Relaxed structures: AgAu3Hg4S4

In AgAu3Hg4S4, a fraction x of the S atoms was replaced by Se. Every composition used one cell of 12 atoms with 4 of these sites, and the atoms and the lattice relaxed.

AgAu3Hg4SeS3 (P1), relaxed in r2SCAN (VASP) (doubtful: it relaxed to a cell whose proportions differ from the given one's by over 8%):
12
Lattice="-0.0374 0.1724 -6.4098 2.9817 -6.1415 -0.0139 -7.663 -0.1129 0.1804" pbc="T T T"
Hg -2.21 -4.824 -5.818
Au 2.199 -4.485 -4.815
S -4.805 -2.385 -4.788
Au 0.707 -1.419 -4.808
S -1.439 -0.557 -4.659
Hg -0.902 -4.16 -3.647
Hg -3.784 -1.876 -2.596
Se -3.186 -5.522 -1.695
Ag 2.169 -4.552 -1.556
Au 0.707 -1.542 -1.584
S -0.048 -3.714 -1.394
Hg -2.395 -1.229 -0.459

AgAu3Hg4Se3S (P1), relaxed in r2SCAN (VASP) (doubtful: it relaxed to a cell whose proportions differ from the given one's by over 8%):
12
Lattice="-0.1112 0.265 -6.4116 2.9068 -6.5303 0.1064 -7.5335 -0.1297 0.0912" pbc="T T T"
Hg -2.218 -5.032 -5.793
Se -4.723 -2.583 -4.924
Au 0.6 -1.484 -4.765
Au 2.066 -4.741 -4.732
Se -1.6 -0.489 -4.535
Hg -0.933 -4.274 -3.623
Hg -3.784 -2.053 -2.581
Se -3.147 -5.959 -1.632
Ag 2.122 -4.787 -1.491
Au 0.7 -1.59 -1.545
S -0.048 -3.78 -1.381
Hg -2.395 -1.338 -0.466

AgAu3Hg4Se4 (P-1), relaxed in r2SCAN (VASP) (doubtful: it relaxed to a cell whose proportions differ from the given one's by over 8%):
{"group": "P-1", "cell": {"a": 6.431, "b": 7.33, "c": 7.45, "alpha": 67.9, "beta": 89.3, "gamma": 86.11}, "sites": [["Ag", "1e", 0.5, 0.5, 0], ["Au", "1a", 0, 0, 0], ["Au", "1c", 0, 0.5, 0], ["Au", "1d", 0.5, 0, 0], ["Hg", "2i", 0.1701, 0.4351, 0.608], ["Hg", "2i", 0.3322, 0.0614, 0.3881], ["Se", "2i", 0.0341, 0.8353, 0.7713], ["Se", "2i", 0.4654, 0.6678, 0.236]]}
